Relaxed structures: Ac2MnO2Se2

One point defect at a time was put into Ac2MnO2Se2: O vacancy; Ac vacancy. The perfect cell has 28 atoms. Its lattice was held, and the atoms relaxed.

A neutral Ac vacancy in Ac2MnO2Se2 (P-1), 28-atom cell, spin-polarized, relaxed in HSE06:
27
Lattice="-3.8223 4.0973 6.3425 5.9092 6.1459 -0.022 -2.0863 6.1453 -6.3197" pbc="T T T"
Ac 0.508 8.292 -4.868
Se 3.365 10.474 -4.463
Se 0.658 10.131 -2.067
Se 0.502 6.086 -1.994
Se 0.565 14.087 -1.86
Ac -2.563 10.328 -1.654
Ac -2.641 6.177 -1.612
Ac 3.321 8.039 -1.628
O -1.908 4.058 -0.472
O -1.969 8.245 -0.476
O -1.78 12.174 -0.397
O 4.123 6.283 -0.305
Mn 0.036 8.133 -0.214
Mn 0.005 12.34 0.02
Mn 0.016 16.307 -0.015
Mn -0.106 4.182 0.124
O 1.951 8.17 0.466
O -4.016 10.219 0.468
O 1.892 12.309 0.508
O 1.63 4.163 0.667
Ac 2.629 6.122 1.599
Ac 2.569 10.205 1.619
Ac -3.165 8.251 1.667
Se -0.661 6.049 1.819
Se -0.531 10.554 1.834
Se -0.591 2.188 2.025
Se -3.287 5.874 4.538

A neutral Ac vacancy in Ac2MnO2Se2 (P-1), 28-atom cell, spin-polarized, relaxed in PBEsol:
27
Lattice="-3.767 4.0837 6.2514 5.7997 6.1257 -0.0362 -2.0309 6.124 -6.2131" pbc="T T T"
Ac 0.492 8.246 -4.78
Se 3.309 10.409 -4.411
Se 0.662 10.106 -2.003
Se 0.521 6.084 -1.931
Se 0.552 14.091 -1.809
Ac -2.587 6.149 -1.578
Ac 3.266 8.026 -1.637
Ac -2.489 10.284 -1.62
O -1.912 4.042 -0.467
O -1.888 8.203 -0.457
O -1.767 12.195 -0.425
O 4.036 6.224 -0.35
Mn 0.042 8.079 -0.203
Mn 0.03 16.193 -0.056
Mn -0.007 12.356 0.028
Mn -0.123 4.167 0.15
O 1.886 8.134 0.448
O -3.913 10.154 0.48
O 1.871 12.294 0.517
O 1.611 4.146 0.658
Ac 2.585 6.096 1.572
Ac 2.494 10.174 1.603
Ac -3.077 8.214 1.701
Se -0.643 6.021 1.77
Se -0.559 10.539 1.765
Se -0.614 2.177 1.966
Se -3.208 5.866 4.486

A neutral Ac vacancy in Ac2MnO2Se2 (P-1), 28-atom cell, spin-polarized, relaxed in r2SCAN:
27
Lattice="-3.83 4.1145 6.3576 5.8981 6.1716 -0.0358 -2.0672 6.1707 -6.3205" pbc="T T T"
Ac 0.506 8.32 -4.875
Se 3.376 10.501 -4.484
Se 0.66 10.173 -2.058
Se 0.51 6.107 -1.97
Se 0.545 14.169 -1.849
Ac -2.639 6.203 -1.605
Ac 3.319 8.076 -1.648
Ac -2.541 10.371 -1.646
O -1.918 4.078 -0.47
O -1.943 8.271 -0.469
O -1.786 12.252 -0.404
O 4.114 6.294 -0.332
Mn 0.04 8.156 -0.213
Mn -0.003 12.427 0.03
Mn 0.024 16.34 -0.041
Mn -0.112 4.208 0.129
O 1.934 8.201 0.456
O -3.999 10.245 0.48
O 1.892 12.374 0.51
O 1.633 4.178 0.659
Ac 2.624 6.144 1.588
Ac 2.549 10.248 1.617
Ac -3.136 8.282 1.702
Se -0.653 6.073 1.819
Se -0.545 10.605 1.824
Se -0.603 2.199 2.02
Se -3.283 5.901 4.555
